Triclinic HgIn2PbI3Cl from first principles

HgIn2PbI3Cl was derived from HgIn2PbCl4 (C2/m) by replacing 75% of the Cl by I in an ordered pattern, then rearranging the I and Cl atoms into a pattern of space group P1.

Method
Structure relaxed by r2SCAN in the program VASP. Also run on that structure: the hybrid HSE06 (VASP).

Computing times, on virtual CPUs of a shared Intel Xeon server
Method | k-points | One run
r2SCAN (VASP) | 5×4×3 | not given
r2SCAN (GPAW) | 5×4×3 | 30 min on 8 CPUs
HSE06 (VASP) | 3×2×2 | not given
One run is the wall time to compute the 16-atom cell from scratch, at fixed geometry with those k-points, plus any analysis of its bands, orbitals and charges, which differs between methods.

Spin-orbit coupling is left out of the properties listed below, though the crystal holds Hg, I and Pb. The formation energy's elemental references include the I2 molecule.

Structure
Triclinic, P1 (No. 1), with a = 7.385 Å, b = 9.249 Å, c = 9.986 Å, α = 102.9°, β = 103.6°, γ = 108.3°
I (0.003, 0.087, 0.329), (0.996, 0.570, 0.312), (0.007, 0.914, 0.670), (0.339, 0.842, 0.063), (0.324, 0.356, 0.056), (0.665, 0.136, 0.895)
Cl (0.000, 0.424, 0.678), (0.711, 0.668, 0.919)
In (0.320, 0.281, 0.706), (0.337, 0.741, 0.702), (0.665, 0.742, 0.324), (0.698, 0.268, 0.380)
Hg (0.469, 0.975, 0.487), (0.494, 0.505, 0.503)
Pb (0.994, 0.991, 0.996), (0.979, 0.500, 0.978)

Properties
Method | Band gap (eV) | Formation energy (eV/atom) | Volume per atom (Å³) | Harmonic-mean hole mass (m_e)
r2SCAN | 1.46 | −0.733 | 37.25 | 0.57
HSE06 | 1.63 | n/a | n/a | n/a

In r2SCAN the gap is indirect; the valence edge is mainly In s, I p and Hg s. PBEsol in the program VASP disagrees on the band gap, giving 0.93 eV. The machine-learned potential MACE-MPA-0 disagrees on the volume per atom, giving 40.46 Å³.

Stability
At 0 K, the machine-learned potential MACE-MPA-0 finds no imaginary vibration in a supercell of 32 atoms. In r2SCAN another ordering, of space group P1, lies 6 meV/atom lower.